Trigonal NaMn8O13 from first principles

The starting structure is that of NaTi8O13 (R-3), with Ti replaced by Mn.

VASP relaxed the atoms and the lattice in PBE+U, with PBE PAW potentials (O, Na_pv, Mn_pv), a 520 eV cutoff, Gaussian smearing of 0.05 eV, U = 3.9 eV on Mn d and 4×4×4 k-points along the computed cell's own vectors. r2SCAN was run once at that geometry, with no U, from the same starting spins. The spins are collinear and spin–orbit coupling is left out, so no moment has an orbital part. An atom's moment is the part within a sphere round it, so the atoms' moments needn't add up to the cell's. In a test, such moments on V to Ni lay typically 0.2 to 0.4 μB from measured ordered moments. In a test, a search of spin orders like the one below ended with antiparallel spins for three in four known antiferromagnets, and with parallel ones for seven in eight ferromagnets.

Computing times, on virtual CPUs of a shared Intel Xeon server
Method | k-points | Work | Runs | Total CPU time
PBE+U (VASP) | 4×4×4 | 1 cell of 22 atoms, relaxed | 5 | 2.4 h
r2SCAN (VASP) | 4×4×4 | 1 cell of 22 atoms, fixed geometry | 1 | 43 min
A total includes any relaxation, mostly from another method's geometry, and further runs for band edges, spin states, other properties or references, whose cells and meshes can differ.

In a metal, r2SCAN tends to overstate moments. The PBE+U formation energy is against the pure elements, each relaxed by the same method but with no U on Mn. It includes the fitted corrections of Wang et al. (2021) that the Materials Project uses: −0.687 eV for each O and −1.668 eV for each Mn. In a test on known compounds, such values lay typically 0.05 eV per atom from measured enthalpies, and over 0.18 in one case of ten. It doesn't show whether the crystal is stable against other compounds.

Property | Method and value
Net spin moment of the 22-atom cell | PBE+U gives 31.00 μB, r2SCAN gives 30.99 μB
Formation energy | PBE+U gives −1.930 eV/atom
Volume | PBE+U gives 11.45 Å³ per atom

In PBE+U the state given has parallel spins, and no gap or one of under 0.1 eV. Its spins started with sizes of 5 μB on Mn. The crystal was first relaxed from a start with parallel spins, and two other patterns of signs were then tried at that geometry. The first state is the one given. The nearest other had antiparallel spins that cancel, and lay 113 meV per atom of Mn above it. An order that wasn't tried may lie lower. The relaxation kept the symmetry of the atoms and their starting spins. Any distortions of under 0.02 Å were then averaged out.

The crystal is trigonal (R-3). Its 22-atom cell in POSCAR format:
NaMn8O13
1.0
3.9104 2.2577 4.7568
-3.9104 2.2577 4.7568
0 -4.5154 4.7568
O Na Mn
13 1 8
Direct
0 0 0
0.2012 0.2231 0.5739
0.5739 0.2012 0.2231
0.2231 0.5739 0.2012
0.7988 0.7769 0.4261
0.4261 0.7988 0.7769
0.7769 0.4261 0.7988
0.3434 0.212 0.9534
0.9534 0.3434 0.212
0.212 0.9534 0.3434
0.6566 0.788 0.0466
0.0466 0.6566 0.788
0.788 0.0466 0.6566
0.5 0.5 0.5
0.671 0.1467 0.931
0.931 0.671 0.1467
0.1467 0.931 0.671
0.329 0.8533 0.069
0.069 0.329 0.8533
0.8533 0.069 0.329
0.261 0.261 0.261
0.739 0.739 0.739

Spin moments in μB, in the same order of atoms:
PBE+U: 0.00 −0.10 −0.10 −0.10 −0.10 −0.10 −0.10 −0.08 −0.08 −0.08 −0.08 −0.08 −0.08 0.00 4.03 4.03 4.03 4.03 4.03 4.03 3.55 3.55
r2SCAN: 0.07 −0.01 −0.01 −0.01 −0.01 −0.01 −0.01 0.01 0.01 0.01 0.01 0.01 0.01 0.00 3.87 3.87 3.87 3.87 3.87 3.87 3.34 3.34